Relaxed structures: Mn2OSe

In Mn2OSe, every Se atom was replaced by S or Te. Each began in the structure of Mn2OSe, and the atoms and the lattice relaxed within its symmetry.

Mn2OTe (Pmm2), held on the lattice of Mn2OSe, spin-polarized, relaxed in PBEsol (VASP):
{"group": "Pmm2", "cell": {"a": 3.645, "b": 3.65, "c": 4.71}, "sites": [["Mn", "1b", 0, 0.5, 0.3926], ["Mn", "1c", 0.5, 0, 0.6083], ["O", "1a", 0, 0, 0.4992], ["Te", "1d", 0.5, 0.5, 0]]}
